YInGaN3 (Imm2)

YInGaN3 was built from ScInAlN3 (Imm2; itself made from ScN by substitution) by replacing Sc by Y, then replacing Al by Ga.

The geometry is from PBEsol (VASP, 520 eV cutoff) under symmetry constraints. Single-point runs followed with the hybrid HSE06@PBE (GPAW). Values from the machine-learned potential PET-MAD-S 1.6 follow a separate relaxation.

Computing times, on virtual CPUs of a shared server
Method | k-points | One run
PBEsol (VASP) | 9×9×9 | not given
HSE06@PBE (GPAW) | 5×5×5 | 11 min on 2 CPUs
PET-MAD-S 1.6 | n/a | under 1 s on 1 CPU
One run is the wall time to compute the 6-atom cell from scratch, at fixed geometry with those k-points, plus any analysis of its bands, orbitals and charges, which differs between methods.

A machine-learned potential finds that this structure, once disturbed, distorts and gains at least 122 meV per atom. The HSE06@PBE k-mesh misses a band edge, which was reached by a step of 0.09 eV along the PBEsol bands.

Band gap (eV): PBEsol gives 0.70, HSE06@PBE gives 1.63
Formation energy (eV/atom): PBEsol gives −0.572, PET-MAD-S 1.6 gives −0.638
Volume per atom (Å³): PBEsol gives 12.20, PET-MAD-S 1.6 gives 12.26
Harmonic-mean electron mass (m_e): PBEsol gives 0.104

In PBEsol the gap is indirect; the valence edge is mainly N p.

At 0 K, PET-MAD-S 1.6 finds it unstable, with imaginary vibration at the zone centre (down to 189i cm⁻¹).

data_YInGaN3
_symmetry_space_group_name_H-M 'Imm2'
_symmetry_Int_Tables_number 44
_cell_length_a 3.232
_cell_length_b 4.736
_cell_length_c 9.563
_cell_angle_alpha 90
_cell_angle_beta 90
_cell_angle_gamma 90
loop_
_atom_site_label
_atom_site_fract_x
_atom_site_fract_y
_atom_site_fract_z
N1 0 0.5 0.0137
N2 0.5 0 0.1711
N3 0 0.5 0.3155
Ga1 0 0 0.6678
Y1 0 0 0.0004
In1 0 0 0.3314